Relaxed structures: Ac2O3

One point defect at a time was put into Ac2O3: O vacancy (4-fold site); Ac vacancy; O interstitial. The perfect cell has 30 atoms. Its lattice was held, and the atoms relaxed.

Ac2O3 (P-3m1), relaxed in r2SCAN:
{"group": "P-3m1", "cell": {"a": 4.095, "c": 6.314}, "sites": [["Ac", "2d", "1/3", "2/3", 0.2453], ["O", "1a", 0, 0, 0], ["O", "2d", "1/3", "2/3", 0.6445]]}

A neutral O vacancy (4-fold site) in Ac2O3 (P-3m1), 30-atom cell, relaxed in r2SCAN:
{"group": "P31m", "cell": {"a": 7.093, "c": 12.628}, "sites": [["Ac", "1a", 0, 0, 0.38], ["Ac", "1a", 0, 0, 0.8837], ["Ac", "2b", "1/3", "2/3", 0.3771], ["Ac", "2b", "1/3", "2/3", 0.8785], ["Ac", "3c", 0, 0.6575, 0.6236], ["Ac", "3c", 0, 0.6672, 0.1239], ["O", "1a", 0, 0, 0.1776], ["O", "2b", "1/3", "2/3", 0.177], ["O", "2b", "1/3", "2/3", 0.6796], ["O", "3c", 0, 0.3376, 0.9981], ["O", "3c", 0, 0.3465, 0.4983], ["O", "3c", 0, 0.6697, 0.3215], ["O", "3c", 0, 0.671, 0.8202]]}

A neutral O vacancy (4-fold site) in Ac2O3 (P-3m1), 30-atom cell, relaxed in PBEsol:
{"group": "P31m", "cell": {"a": 7.04, "c": 12.449}, "sites": [["Ac", "1a", 0, 0, 0.1148], ["Ac", "1a", 0, 0, 0.6194], ["Ac", "2b", "1/3", "2/3", 0.1212], ["Ac", "2b", "1/3", "2/3", 0.6225], ["Ac", "3c", 0, 0.6573, 0.3769], ["Ac", "3c", 0, 0.6673, 0.8766], ["O", "1a", 0, 0, 0.8218], ["O", "2b", "1/3", "2/3", 0.3204], ["O", "2b", "1/3", "2/3", 0.8233], ["O", "3c", 0, 0.3379, 0.0023], ["O", "3c", 0, 0.3474, 0.5013], ["O", "3c", 0, 0.6697, 0.6784], ["O", "3c", 0, 0.672, 0.1802]]}

A neutral Ac vacancy in Ac2O3 (P-3m1), 30-atom cell, spin-polarized, relaxed in r2SCAN:
{"group": "P31m", "cell": {"a": 7.093, "c": 12.628}, "sites": [["Ac", "1a", 0, 0, 0.3915], ["Ac", "2b", "1/3", "2/3", 0.3797], ["Ac", "2b", "1/3", "2/3", 0.8766], ["Ac", "3c", 0, 0.6623, 0.6269], ["Ac", "3c", 0, 0.6679, 0.125], ["O", "1a", 0, 0, 0.1708], ["O", "1a", 0, 0, 0.6043], ["O", "2b", "1/3", "2/3", 0.1844], ["O", "2b", "1/3", "2/3", 0.6762], ["O", "3c", 0, 0.3686, 0.4947], ["O", "3c", 0, 0.3781, 0.0197], ["O", "3c", 0, 0.6437, 0.819], ["O", "3c", 0, 0.6796, 0.3219]]}

A neutral Ac vacancy in Ac2O3 (P-3m1), 30-atom cell, spin-polarized, relaxed in PBEsol:
{"group": "P31m", "cell": {"a": 7.04, "c": 12.449}, "sites": [["Ac", "1a", 0, 0, 0.6104], ["Ac", "2b", "1/3", "2/3", 0.1209], ["Ac", "2b", "1/3", "2/3", 0.621], ["Ac", "3c", 0, 0.6619, 0.3742], ["Ac", "3c", 0, 0.6701, 0.8773], ["O", "1a", 0, 0, 0.3935], ["O", "1a", 0, 0, 0.8236], ["O", "2b", "1/3", "2/3", 0.3233], ["O", "2b", "1/3", "2/3", 0.8164], ["O", "3c", 0, 0.3664, 0.5044], ["O", "3c", 0, 0.3757, 0.9815], ["O", "3c", 0, 0.6415, 0.1811], ["O", "3c", 0, 0.6771, 0.6772]]}

A neutral O interstitial in Ac2O3 (P-3m1), 30-atom cell, relaxed in r2SCAN:
{"group": "C2/m", "cell": {"a": 7.093, "b": 12.286, "c": 12.628, "beta": 90.0}, "sites": [["Ac", "4i", 0.1614, 0.5, 0.119], ["Ac", "4i", 0.168, 0.5, 0.6277], ["Ac", "8j", 0.1607, 0.1654, 0.1185], ["Ac", "8j", 0.1813, 0.1722, 0.6301], ["O", "2a", 0, 0, 0], ["O", "4g", 0, 0.3331, 0], ["O", "4h", 0, 0.3314, 0.5], ["O", "4i", 0.0844, 0, 0.533], ["O", "4i", 0.1571, 0.5, 0.3146], ["O", "4i", 0.1702, 0.5, 0.828], ["O", "8j", 0.1549, 0.162, 0.3178], ["O", "8j", 0.1737, 0.1689, 0.8273]]}

A neutral O interstitial in Ac2O3 (P-3m1), 30-atom cell, relaxed in PBEsol:
{"group": "C2/m", "cell": {"a": 7.04, "b": 12.193, "c": 12.449, "beta": 90.0}, "sites": [["Ac", "4i", 0.1618, 0.5, 0.6182], ["Ac", "4i", 0.1677, 0.5, 0.1273], ["Ac", "8j", 0.161, 0.1654, 0.6177], ["Ac", "8j", 0.1811, 0.1724, 0.13], ["O", "2c", 0, 0, 0.5], ["O", "4g", 0, 0.3314, 0], ["O", "4h", 0, 0.3333, 0.5], ["O", "4i", 0.0842, 0, 0.0337], ["O", "4i", 0.1578, 0.5, 0.8148], ["O", "4i", 0.1698, 0.5, 0.3282], ["O", "8j", 0.155, 0.1619, 0.8173], ["O", "8j", 0.1735, 0.1688, 0.3278]]}
